Relaxed structures: CsLaCdTe3

One point defect at a time was put into CsLaCdTe3: Cd vacancy; La-on-Cd antisite. The perfect cell has 36 atoms. Its lattice was held, and the atoms relaxed.

A neutral Cd vacancy in CsLaCdTe3 (Cmcm), 36-atom cell, relaxed in HSE06:
{"group": "Amm2", "cell": {"a": 12.286, "b": 14.068, "c": 17.212}, "sites": [["Cd", "2a", 0, 0, 0.8676], ["Cd", "4d", 0, 0.1692, 0.3643], ["Cd", "4e", 0.5, 0.1676, 0.299], ["Cs", "2a", 0, 0, 0.5766], ["Cs", "2b", 0.5, 0, 0.0773], ["Cs", "4d", 0, 0.1663, 0.0838], ["Cs", "4e", 0.5, 0.1711, 0.5768], ["La", "4c", 0.2516, 0, 0.3299], ["La", "8f", 0.2606, 0.1696, 0.8373], ["Te", "2a", 0, 0, 0.2664], ["Te", "2b", 0.5, 0, 0.3963], ["Te", "4c", 0.1933, 0, 0.9543], ["Te", "4c", 0.3872, 0, 0.7291], ["Te", "4d", 0, 0.1631, 0.7661], ["Te", "4e", 0.5, 0.1758, 0.9032], ["Te", "8f", 0.1913, 0.1656, 0.4548], ["Te", "8f", 0.3071, 0.1684, 0.2093]]}

A neutral Cd vacancy in CsLaCdTe3 (Cmcm), 36-atom cell, relaxed in PBEsol:
{"group": "Amm2", "cell": {"a": 12.033, "b": 13.841, "c": 16.692}, "sites": [["Cd", "2a", 0, 0, 0.8701], ["Cd", "4d", 0, 0.1684, 0.3657], ["Cd", "4e", 0.5, 0.1688, 0.2986], ["Cs", "2a", 0, 0, 0.5768], ["Cs", "2b", 0.5, 0, 0.0785], ["Cs", "4d", 0, 0.1666, 0.0837], ["Cs", "4e", 0.5, 0.1725, 0.576], ["La", "4c", 0.2519, 0, 0.3296], ["La", "8f", 0.2578, 0.1688, 0.8363], ["Te", "2a", 0, 0, 0.264], ["Te", "2b", 0.5, 0, 0.3989], ["Te", "4c", 0.1952, 0, 0.9595], ["Te", "4c", 0.3845, 0, 0.7272], ["Te", "4d", 0, 0.1628, 0.7641], ["Te", "4e", 0.5, 0.1707, 0.9024], ["Te", "8f", 0.1936, 0.1659, 0.4586], ["Te", "8f", 0.3054, 0.1682, 0.2052]]}

A neutral Cd vacancy in CsLaCdTe3 (Cmcm), 36-atom cell, relaxed in r2SCAN:
{"group": "Amm2", "cell": {"a": 12.304, "b": 14.095, "c": 17.032}, "sites": [["Cd", "2a", 0, 0, 0.8702], ["Cd", "4d", 0, 0.1693, 0.3666], ["Cd", "4e", 0.5, 0.1676, 0.297], ["Cs", "2a", 0, 0, 0.578], ["Cs", "2b", 0.5, 0, 0.0764], ["Cs", "4d", 0, 0.1661, 0.085], ["Cs", "4e", 0.5, 0.1719, 0.5758], ["La", "4c", 0.2516, 0, 0.33], ["La", "8f", 0.26, 0.1693, 0.8367], ["Te", "2a", 0, 0, 0.2675], ["Te", "2b", 0.5, 0, 0.3958], ["Te", "4c", 0.1943, 0, 0.9566], ["Te", "4c", 0.3861, 0, 0.7267], ["Te", "4d", 0, 0.1628, 0.7668], ["Te", "4e", 0.5, 0.1751, 0.9017], ["Te", "8f", 0.1921, 0.1661, 0.4568], ["Te", "8f", 0.3064, 0.168, 0.207]]}

A neutral La-on-Cd antisite in CsLaCdTe3 (Cmcm), 36-atom cell, spin-polarized, relaxed in HSE06:
{"group": "Amm2", "cell": {"a": 12.286, "b": 14.068, "c": 17.212}, "sites": [["Cd", "2a", 0, 0, 0.8667], ["Cd", "4d", 0, 0.1631, 0.3691], ["Cd", "4e", 0.5, 0.1597, 0.2933], ["Cs", "2a", 0, 0, 0.589], ["Cs", "2b", 0.5, 0, 0.083], ["Cs", "4d", 0, 0.1673, 0.0828], ["Cs", "4e", 0.5, 0.1622, 0.5842], ["La", "2b", 0.5, 0, 0.8135], ["La", "4c", 0.2493, 0, 0.3323], ["La", "8f", 0.2483, 0.1727, 0.8329], ["Te", "2a", 0, 0, 0.2658], ["Te", "2b", 0.5, 0, 0.3969], ["Te", "4c", 0.1972, 0, 0.9532], ["Te", "4c", 0.2958, 0, 0.7091], ["Te", "4d", 0, 0.1695, 0.7694], ["Te", "4e", 0.5, 0.189, 0.9055], ["Te", "8f", 0.1919, 0.1635, 0.4569], ["Te", "8f", 0.3068, 0.165, 0.207]]}

A neutral La-on-Cd antisite in CsLaCdTe3 (Cmcm), 36-atom cell, spin-polarized, relaxed in PBEsol:
{"group": "Amm2", "cell": {"a": 12.033, "b": 13.841, "c": 16.692}, "sites": [["Cd", "2a", 0, 0, 0.8668], ["Cd", "4d", 0, 0.1627, 0.3703], ["Cd", "4e", 0.5, 0.1591, 0.2915], ["Cs", "2a", 0, 0, 0.5889], ["Cs", "2b", 0.5, 0, 0.0813], ["Cs", "4d", 0, 0.1669, 0.0821], ["Cs", "4e", 0.5, 0.1611, 0.5859], ["La", "2b", 0.5, 0, 0.8136], ["La", "4c", 0.2494, 0, 0.332], ["La", "8f", 0.2481, 0.1735, 0.8333], ["Te", "2a", 0, 0, 0.2633], ["Te", "2b", 0.5, 0, 0.3993], ["Te", "4c", 0.1992, 0, 0.9568], ["Te", "4c", 0.2938, 0, 0.706], ["Te", "4d", 0, 0.17, 0.7667], ["Te", "4e", 0.5, 0.1904, 0.9076], ["Te", "8f", 0.1939, 0.163, 0.4614], ["Te", "8f", 0.3046, 0.1648, 0.2025]]}

A neutral La-on-Cd antisite in CsLaCdTe3 (Cmcm), 36-atom cell, spin-polarized, relaxed in r2SCAN:
{"group": "Amm2", "cell": {"a": 12.304, "b": 14.095, "c": 17.032}, "sites": [["Cd", "2a", 0, 0, 0.8685], ["Cd", "4d", 0, 0.1631, 0.3715], ["Cd", "4e", 0.5, 0.1595, 0.2911], ["Cs", "2a", 0, 0, 0.5899], ["Cs", "2b", 0.5, 0, 0.0807], ["Cs", "4d", 0, 0.1671, 0.084], ["Cs", "4e", 0.5, 0.1617, 0.5833], ["La", "2b", 0.5, 0, 0.8114], ["La", "4c", 0.2493, 0, 0.3322], ["La", "8f", 0.2482, 0.1728, 0.8331], ["Te", "2a", 0, 0, 0.2667], ["Te", "2b", 0.5, 0, 0.3963], ["Te", "4c", 0.1975, 0, 0.9554], ["Te", "4c", 0.2947, 0, 0.7068], ["Te", "4d", 0, 0.1697, 0.7701], ["Te", "4e", 0.5, 0.189, 0.9045], ["Te", "8f", 0.1927, 0.1635, 0.4592], ["Te", "8f", 0.3061, 0.165, 0.2048]]}
